Computed properties of MgZnSe2 (Imma)

MgZnSe2 was built from MgZnSe2 (R-3m; itself made from MgO by substitution) by rearranging the Mg and Zn atoms into a pattern of space group Imma.

Structure relaxed by PBEsol in the program GPAW. Relaxed separately: the machine-learned potential PET-OMat-S.

Computing times, on virtual CPUs of a shared server
Method | k-points | One run
PBEsol (GPAW) | 4×4×4 | 4.4 min on 8 CPUs
PBE0 (VASP) | 2×2×2 | not given
PET-OMat-S | n/a | under 1 s on 1 CPU
One run is the wall time to compute the 16-atom cell from scratch, at fixed geometry with those k-points, plus any analysis of its bands, orbitals and charges, which differs between methods.

A machine-learned potential finds that this structure, once disturbed, distorts and gains at least 29 meV per atom.

Method | Formation energy (eV/atom) | Volume per atom (Å³)
PBEsol | −0.817 | 19.29
PET-OMat-S | −0.803 | 20.21

It has no band gap in PBEsol.

At 0 K, PET-OMat-S finds it unstable, with imaginary vibration at the zone centre (down to 83i cm⁻¹). In PBEsol another ordering, of space group P4/mmm, lies 2 meV/atom lower.

{"space_group": "Imma (No. 74)", "abc_angstrom": [7.582, 10.731, 7.588], "angles": [90, 90, 90], "sites": [["Mg", "4d", 0.25, 0.25, 0.75], ["Mg", "4a", 0, 0, 0], ["Zn", "4b", 0, 0, 0.5], ["Zn", "4c", 0.25, 0.25, 0.25], ["Se", "4e", 0, 0.25, 0.0021], ["Se", "4e", 0, 0.25, 0.4872], ["Se", "8g", 0.25, 0.0037, 0.25]]}

Mg has 6 Se at 2.68 to 2.75 Å; Zn has 6 Se at 2.61 to 2.68 Å.